Relaxed structures: Y4FeGe8

In Y4FeGe8, one Ge atom in 16 (site 1 of 8) was replaced by Si or Ga. All runs used one cell of 26 atoms, in which the atoms and the lattice relaxed.

Si substituting for Ge (site 1 of 8) in Y4FeGe8 (Pmm2), 1 in 16, spin-polarized, relaxed in r2SCAN:
26
Lattice="-3.9675 4.1206 0.0004 -3.9675 -4.1206 -0.0004 -3.9675 0.0042 16.2841" pbc="T T T"
Ge -5.942 -2.037 0.88
Ge -5.965 2.083 0.88
Ge -3.97 -2.03 2.509
Ge -3.97 2.074 2.459
Y -5.973 0.023 3.387
Y -1.967 0.023 3.387
Ge -6.094 -2.011 5.652
Si -7.937 -0.258 5.742
Ge -3.97 0.053 5.733
Ge -5.814 2.11 5.653
Y -3.97 -2.108 7.92
Y -3.97 2.034 8.065
Ge -9.926 -0.04 8.902
Ge -5.949 -0.04 8.902
Ge -7.937 -0.051 10.49
Ge -3.97 -0.067 10.493
Y -5.955 -2.135 11.462
Y -5.952 1.986 11.463
Fe -7.937 0.079 12.843
Fe -3.97 0.079 12.845
Ge -7.937 -2.008 13.984
Ge -9.921 0.057 14.036
Ge -5.954 0.057 14.036
Ge -7.937 2.113 13.986
Y -7.937 -4.095 16.235
Y -7.937 0.029 16.234

Si substituting for Ge (site 1 of 8) in Y4FeGe8 (Pmm2), 1 in 16, spin-polarized, relaxed in PBEsol:
26
Lattice="-3.9633 4.1088 -0.0144 -3.9633 -4.1088 0.0144 -3.9633 -0.0545 15.5837" pbc="T T T"
Y -3.966 -4.094 0.034
Y -3.966 0.019 0.02
Ge -5.945 -2.031 0.747
Ge -5.95 2.077 0.732
Ge -3.966 2.071 2.446
Ge -3.966 -2.02 2.463
Y -5.966 0.027 3.194
Y -1.966 0.027 3.194
Ge -5.995 -1.985 5.425
Ge -5.899 2.124 5.411
Si -7.929 -0.213 5.468
Ge -3.966 -0.097 5.467
Y -7.929 1.981 7.672
Y -3.966 2.005 7.72
Ge -9.916 -0.058 8.387
Ge -5.942 -0.058 8.387
Ge -3.966 -0.066 10.053
Ge -7.929 -0.05 10.053
Y -5.948 -2.107 10.968
Y -5.946 2.002 10.954
Fe -7.929 -0.04 12.348
Fe -3.966 -0.04 12.346
Ge -7.929 -2.092 13.409
Ge -7.929 2.016 13.398
Ge -9.911 -0.037 13.452
Ge -5.947 -0.037 13.452

Ga substituting for Ge (site 1 of 8) in Y4FeGe8 (Pmm2), 1 in 16, spin-polarized, relaxed in r2SCAN:
26
Lattice="-3.9653 4.1265 0 -3.9653 -4.1265 0 -3.9653 0 16.3146" pbc="T T T"
Ge -5.948 -2.063 0.925
Ge -5.948 2.063 0.925
Ge -3.965 -2.101 2.538
Ge -3.965 2.101 2.538
Y -5.886 0 3.371
Y -2.044 0 3.371
Ge -5.948 -2.063 5.647
Ge -5.948 2.063 5.647
Ga -7.931 0 5.796
Ge -3.965 0 5.78
Y -3.965 -2.001 8.064
Y -3.965 2.001 8.064
Ge -9.856 0 8.864
Ge -6.005 0 8.864
Ge -7.931 0 10.506
Ge -3.965 0 10.466
Y -5.948 -2.063 11.477
Y -5.948 2.063 11.477
Fe -3.965 0 12.832
Fe -7.931 0 12.865
Ge -7.931 -2.07 14.002
Ge -7.931 2.07 14.002
Ge -9.92 0 14.085
Ge -5.941 0 14.085
Y -7.931 0 16.267
Y -3.965 0 16.273

Ga substituting for Ge (site 1 of 8) in Y4FeGe8 (Pmm2), 1 in 16, spin-polarized, relaxed in PBEsol:
26
Lattice="-3.9794 4.1144 0 -3.9794 -4.1144 0 -3.9794 0 15.5243" pbc="T T T"
Y -7.959 0 0.026
Y -3.979 0 0.024
Ge -5.969 -2.057 0.741
Ge -5.969 2.057 0.741
Ge -3.979 -2.083 2.479
Ge -3.979 2.083 2.479
Y -5.93 0 3.148
Y -2.029 0 3.148
Ge -5.969 -2.057 5.378
Ge -5.969 2.057 5.378
Ga -7.959 0 5.504
Ge -3.979 0 5.479
Y -3.979 -2.012 7.721
Y -3.979 2.012 7.721
Ge -9.9 0 8.324
Ge -6.018 0 8.324
Ge -7.959 0 10.031
Ge -3.979 0 10.013
Y -5.969 -2.057 10.915
Y -5.969 2.057 10.915
Fe -7.959 0 12.32
Fe -3.979 0 12.298
Ge -7.959 -2.062 13.353
Ge -9.952 0 13.397
Ge -5.965 0 13.397
Ge -7.959 2.062 13.353
